Relaxed structures: InS

Superlattices of InS and InSe were built with (100) interfaces. Each has n planes of S and then n of Se, and n was varied. Each stands free: its atoms and lattice relaxed, so the two kinds of layer share one in-plane lattice. The two pure crystals are given unstrained, in the same structure.

InS (Pnnm), relaxed in PBEsol+D3 (GPAW) (doubtful: it relaxed to a cell whose proportions differ from the given one's by over 8%):
{"group": "Pnnm", "cell": {"a": 4.328, "b": 10.603, "c": 3.915}, "sites": [["In", "4g", 0.1191, 0.1197, 0], ["S", "4g", 0.007, 0.6496, 0]]}

InS (Pnnm), relaxed in vdW-DF3-opt1 (Quantum ESPRESSO) (doubtful: it relaxed to a cell whose proportions differ from the given one's by over 8%):
{"group": "Pnnm", "cell": {"a": 4.385, "b": 10.726, "c": 3.965}, "sites": [["In", "4g", 0.1182, 0.12, 0], ["S", "4g", 0.0103, 0.6503, 0]]}

InS (Pnnm), relaxed in r2SCAN+D4 (VASP):
{"group": "Pnnm", "cell": {"a": 4.559, "b": 10.675, "c": 3.955}, "sites": [["In", "4g", 0.1237, 0.1193, 0], ["S", "4g", 0.0283, 0.6538, 0]]}

In2SeS (P2/m), 1 + 1 superlattice, relaxed in r2SCAN (VASP):
{"group": "P2/m", "cell": {"a": 4.795, "b": 4.048, "c": 10.846, "beta": 91.1}, "sites": [["In", "2m", 0.1297, 0, 0.1166], ["In", "2n", 0.3914, 0.5, 0.6205], ["S", "2n", 0.4512, 0.5, 0.1546], ["Se", "2m", 0.035, 0, 0.6533]]}

In2SeS (P2/m), 1 + 1 superlattice, relaxed in PBEsol (VASP) (doubtful: it relaxed to a cell whose proportions differ from the given one's by over 8%):
{"group": "P2/m", "cell": {"a": 4.44, "b": 4.037, "c": 10.868, "beta": 90.73}, "sites": [["In", "2m", 0.13, 0, 0.1167], ["In", "2n", 0.4023, 0.5, 0.6223], ["S", "2n", 0.4866, 0.5, 0.1487], ["Se", "2m", 0.0028, 0, 0.6482]]}

In2SeS (P2/m), 1 + 1 superlattice, relaxed in PBEsol+D3 (GPAW) (doubtful: it relaxed to a cell whose proportions differ from the given one's by over 8%):
{"group": "P2/m", "cell": {"a": 4.364, "b": 4.002, "c": 10.803, "beta": 90.51}, "sites": [["In", "2m", 0.1283, 0, 0.1161], ["In", "2n", 0.4094, 0.5, 0.6225], ["S", "2n", 0.4909, 0.5, 0.1473], ["Se", "2m", 0.0018, 0, 0.6478]]}

In2SeS (P2/m), 1 + 1 superlattice, relaxed in vdW-DF3-opt1 (Quantum ESPRESSO) (doubtful: it relaxed to a cell whose proportions differ from the given one's by over 8%):
{"group": "P2/m", "cell": {"a": 4.454, "b": 4.046, "c": 10.9, "beta": 90.63}, "sites": [["In", "2m", 0.1281, 0, 0.1166], ["In", "2n", 0.4018, 0.5, 0.622], ["S", "2n", 0.4858, 0.5, 0.1488], ["Se", "2m", 0.0056, 0, 0.649]]}

In2SeS (P2/m), 1 + 1 superlattice, relaxed in r2SCAN+D4 (VASP):
{"group": "P2/m", "cell": {"a": 4.639, "b": 4.039, "c": 10.863, "beta": 90.91}, "sites": [["In", "2m", 0.1321, 0, 0.116], ["In", "2n", 0.3931, 0.5, 0.6208], ["S", "2n", 0.4665, 0.5, 0.1527], ["Se", "2m", 0.0213, 0, 0.6522]]}

In2SeS (Pmn21), 2 + 2 superlattice, relaxed in r2SCAN (VASP):
{"group": "Pmn2_1", "cell": {"a": 4.048, "b": 9.58, "c": 10.851}, "sites": [["In", "2a", 0, 0.3256, 0.1193], ["In", "2a", 0, 0.4362, 0.8781], ["In", "2a", 0, 0.805, 0.1178], ["In", "2a", 0, 0.9329, 0.8851], ["S", "2a", 0, 0.3561, 0.6542], ["S", "2a", 0, 0.4039, 0.342], ["Se", "2a", 0, 0.8526, 0.6537], ["Se", "2a", 0, 0.8882, 0.3498]]}

In2SeS (Pmn21), 2 + 2 superlattice, relaxed in PBEsol (VASP) (doubtful: it relaxed to a cell whose proportions differ from the given one's by over 8%):
{"group": "Pmn2_1", "cell": {"a": 4.038, "b": 8.855, "c": 10.884}, "sites": [["In", "2a", 0, 0.3295, 0.12], ["In", "2a", 0, 0.4363, 0.8782], ["In", "2a", 0, 0.8062, 0.119], ["In", "2a", 0, 0.9273, 0.8831], ["S", "2a", 0, 0.3738, 0.6503], ["S", "2a", 0, 0.385, 0.3477], ["Se", "2a", 0, 0.8693, 0.6469], ["Se", "2a", 0, 0.8727, 0.3549]]}

InSe (Pnnm), relaxed in r2SCAN (VASP):
{"group": "Pnnm", "cell": {"a": 4.87, "b": 11.019, "c": 4.137}, "sites": [["In", "4g", 0.1167, 0.1174, 0], ["Se", "4g", 0.0393, 0.6524, 0]]}

InSe (Pnnm), relaxed in vdW-DF3-opt1 (Quantum ESPRESSO) (doubtful: it relaxed to a cell whose proportions differ from the given one's by over 8%):
{"group": "Pnnm", "cell": {"a": 4.505, "b": 11.071, "c": 4.132}, "sites": [["In", "4g", 0.1103, 0.1184, 0], ["Se", "4g", 0.0069, 0.6474, 0]]}

InSe (Pnnm), relaxed in r2SCAN+D4 (VASP):
{"group": "Pnnm", "cell": {"a": 4.704, "b": 11.042, "c": 4.13}, "sites": [["In", "4g", 0.1163, 0.1173, 0], ["Se", "4g", 0.0249, 0.6509, 0]]}
